Relaxed structures: Mg2CdZnO4

One point defect at a time was put into Mg2CdZnO4: O vacancy (next to 2 Cd and 4 Mg); Cd-on-Zn antisite; F interstitial. The perfect cell has 32 atoms. Its lattice was held, and the atoms relaxed.

Mg2CdZnO4 (P4/mmm), relaxed in r2SCAN:
{"group": "P4/mmm", "cell": {"a": 4.396, "c": 4.399}, "sites": [["Cd", "1c", 0.5, 0.5, 0], ["Mg", "2e", 0, 0.5, 0.5], ["O", "1b", 0, 0, 0.5], ["O", "1d", 0.5, 0.5, 0.5], ["O", "2f", 0, 0.5, 0], ["Zn", "1a", 0, 0, 0]]}

Mg2CdZnO4 (P4/mmm), relaxed in r2SCAN+rVV10:
{"group": "P4/mmm", "cell": {"a": 4.384, "c": 4.387}, "sites": [["Cd", "1c", 0.5, 0.5, 0], ["Mg", "2e", 0, 0.5, 0.5], ["O", "1b", 0, 0, 0.5], ["O", "1d", 0.5, 0.5, 0.5], ["O", "2f", 0, 0.5, 0], ["Zn", "1a", 0, 0, 0]]}

A neutral O vacancy (next to 2 Cd and 4 Mg) in Mg2CdZnO4 (P4/mmm), 32-atom cell, relaxed in r2SCAN:
{"group": "I4/mmm", "cell": {"a": 8.792, "c": 8.798}, "sites": [["Cd", "4d", 0, 0.5, 0.25], ["Cd", "4e", 0, 0, 0.1761], ["Mg", "8i", 0, 0.2724, 0], ["Mg", "8j", 0, 0.2315, 0.5], ["O", "2b", 0, 0, 0.5], ["O", "4c", 0, 0.5, 0], ["O", "8h", 0.2471, 0.2471, 0.5], ["O", "16n", 0, 0.2467, 0.2471], ["Zn", "8f", 0.25, 0.25, 0.25]]}

A neutral O vacancy (next to 2 Cd and 4 Mg) in Mg2CdZnO4 (P4/mmm), 32-atom cell, relaxed in PBEsol:
{"group": "I4/mmm", "cell": {"a": 8.789, "c": 8.791}, "sites": [["Cd", "4d", 0, 0.5, 0.25], ["Cd", "4e", 0, 0, 0.1767], ["Mg", "8i", 0, 0.2718, 0], ["Mg", "8j", 0, 0.2321, 0.5], ["O", "2b", 0, 0, 0.5], ["O", "4c", 0, 0.5, 0], ["O", "8h", 0.2479, 0.2479, 0.5], ["O", "16n", 0, 0.2465, 0.2474], ["Zn", "8f", 0.25, 0.25, 0.25]]}

A neutral O vacancy (next to 2 Cd and 4 Mg) in Mg2CdZnO4 (P4/mmm), 32-atom cell, relaxed in r2SCAN+rVV10:
{"group": "I4/mmm", "cell": {"a": 8.767, "c": 8.774}, "sites": [["Cd", "4d", 0, 0.5, 0.25], ["Cd", "4e", 0, 0, 0.1762], ["Mg", "8i", 0, 0.272, 0], ["Mg", "8j", 0, 0.2319, 0.5], ["O", "2b", 0, 0, 0.5], ["O", "4c", 0, 0.5, 0], ["O", "8h", 0.2476, 0.2476, 0.5], ["O", "16n", 0, 0.2466, 0.2477], ["Zn", "8f", 0.25, 0.25, 0.25]]}

A neutral Cd-on-Zn antisite in Mg2CdZnO4 (P4/mmm), 32-atom cell, relaxed in r2SCAN:
{"group": "I4/mmm", "cell": {"a": 8.792, "c": 8.798}, "sites": [["Cd", "2a", 0, 0, 0], ["Cd", "8h", 0.2497, 0.2497, 0.5], ["Mg", "16n", 0, 0.2533, 0.2544], ["O", "4d", 0, 0.5, 0.25], ["O", "4e", 0, 0, 0.2596], ["O", "8f", 0.25, 0.25, 0.25], ["O", "8i", 0, 0.2637, 0], ["O", "8j", 0, 0.2495, 0.5], ["Zn", "2b", 0, 0, 0.5], ["Zn", "4c", 0, 0.5, 0]]}

A neutral Cd-on-Zn antisite in Mg2CdZnO4 (P4/mmm), 32-atom cell, relaxed in PBEsol:
{"group": "I4/mmm", "cell": {"a": 8.789, "c": 8.791}, "sites": [["Cd", "2a", 0, 0, 0], ["Cd", "8h", 0.2497, 0.2497, 0.5], ["Mg", "16n", 0, 0.2531, 0.2542], ["O", "4d", 0, 0.5, 0.25], ["O", "4e", 0, 0, 0.2592], ["O", "8f", 0.25, 0.25, 0.25], ["O", "8i", 0, 0.2639, 0], ["O", "8j", 0, 0.2492, 0.5], ["Zn", "2b", 0, 0, 0.5], ["Zn", "4c", 0, 0.5, 0]]}

A neutral Cd-on-Zn antisite in Mg2CdZnO4 (P4/mmm), 32-atom cell, relaxed in r2SCAN+rVV10:
{"group": "I4/mmm", "cell": {"a": 8.767, "c": 8.774}, "sites": [["Cd", "2a", 0, 0, 0], ["Cd", "8h", 0.2497, 0.2497, 0.5], ["Mg", "16n", 0, 0.2532, 0.2543], ["O", "4d", 0, 0.5, 0.25], ["O", "4e", 0, 0, 0.2596], ["O", "8f", 0.25, 0.25, 0.25], ["O", "8i", 0, 0.2637, 0], ["O", "8j", 0, 0.2495, 0.5], ["Zn", "2b", 0, 0, 0.5], ["Zn", "4c", 0, 0.5, 0]]}

A neutral F interstitial in Mg2CdZnO4 (P4/mmm), 32-atom cell, spin-polarized, relaxed in r2SCAN:
33
Lattice="4.3958 4.3958 4.3989 -4.3958 4.3958 -4.3989 -4.3958 4.3958 4.3989" pbc="T T T"
F -3.773 5.018 -2.706
O -2.131 4.438 -0.103
O -4.353 6.661 -0.103
Cd -2.139 6.653 -0.052
Cd -2.186 2.228 -0.044
Cd -6.563 6.605 -0.044
Zn -4.262 4.529 0.051
Mg 0.066 2.397 2.098
O -4.37 4.422 2.059
O -2.361 6.431 2.089
Mg -6.395 8.858 2.098
O -2.122 2.224 2.16
Mg -2.166 4.422 2.178
O -0.019 4.437 2.206
Mg 0.035 6.518 2.153
Mg -4.37 6.626 2.178
O -6.568 6.67 2.16
O -4.354 8.773 2.206
Mg -2.273 8.826 2.153
O -0.661 8.13 2.977
Zn -4.317 4.475 4.217
O -2.126 4.426 4.265
Zn -0.012 4.353 4.342
O -4.366 6.666 4.265
Cd -2.055 6.737 4.289
Zn -4.438 8.779 4.342
O 2.379 4.438 4.388
O -4.354 11.171 4.388
O 0.103 6.269 4.583
O -2.522 8.895 4.583
Mg 0.042 6.634 6.572
O -2.029 6.762 6.558
Mg -2.158 8.834 6.572

A neutral F interstitial in Mg2CdZnO4 (P4/mmm), 32-atom cell, spin-polarized, relaxed in PBEsol:
33
Lattice="4.3945 4.3945 4.3953 -4.3945 4.3945 -4.3953 -4.3945 4.3945 4.3953" pbc="T T T"
F -3.788 5.001 -2.698
O -2.126 4.437 -0.1
O -4.352 6.663 -0.1
Cd -2.135 6.654 -0.055
Cd -2.187 2.227 -0.046
Cd -6.562 6.603 -0.046
Zn -4.257 4.532 0.057
Mg 0.07 2.396 2.089
O -4.369 4.42 2.052
O -2.355 6.434 2.081
Mg -6.393 8.859 2.089
O -2.119 2.226 2.158
Mg -2.162 4.42 2.174
O -0.018 4.437 2.209
Mg 0.035 6.52 2.151
Mg -4.369 6.627 2.174
O -6.563 6.67 2.158
O -4.352 8.771 2.209
Mg -2.269 8.824 2.151
O -0.668 8.121 3.003
Zn -4.311 4.479 4.202
Zn -0.014 4.344 4.335
O -2.131 4.427 4.263
O -4.362 6.658 4.263
Cd -2.047 6.742 4.283
Zn -4.445 8.775 4.335
O 2.388 4.438 4.379
O -4.351 11.177 4.379
O 0.109 6.251 4.582
O -2.538 8.899 4.582
O -2.035 6.754 6.55
Mg 0.045 6.629 6.572
Mg -2.16 8.835 6.572

A neutral F interstitial in Mg2CdZnO4 (P4/mmm), 32-atom cell, spin-polarized, relaxed in r2SCAN+rVV10:
33
Lattice="4.3836 4.3836 4.3872 -4.3836 4.3836 -4.3872 -4.3836 4.3836 4.3872" pbc="T T T"
F -3.765 5.002 -2.705
O -2.127 4.426 -0.1
O -4.341 6.64 -0.1
Cd -2.134 6.633 -0.052
Cd -2.179 2.224 -0.045
Cd -6.543 6.588 -0.045
Zn -4.255 4.512 0.053
Mg 0.067 2.388 2.093
O -4.359 4.408 2.059
O -2.354 6.413 2.084
Mg 0.035 6.5 2.147
Mg -6.379 8.834 2.093
Mg -2.268 8.802 2.147
O -2.115 2.218 2.154
Mg -2.159 4.408 2.171
O -0.015 4.425 2.199
Mg -4.36 6.608 2.171
O -6.549 6.653 2.154
O -4.342 8.752 2.199
O -0.658 8.109 2.964
Zn -4.305 4.462 4.203
Zn -0.007 4.342 4.333
O -2.117 4.414 4.253
O -4.353 6.65 4.253
Cd -2.05 6.717 4.277
Zn -4.425 8.761 4.333
O 2.366 4.425 4.375
O -4.342 11.134 4.375
O 0.103 6.259 4.57
O -2.509 8.87 4.57
O -2.027 6.74 6.54
Mg 0.042 6.613 6.557
Mg -2.154 8.81 6.557
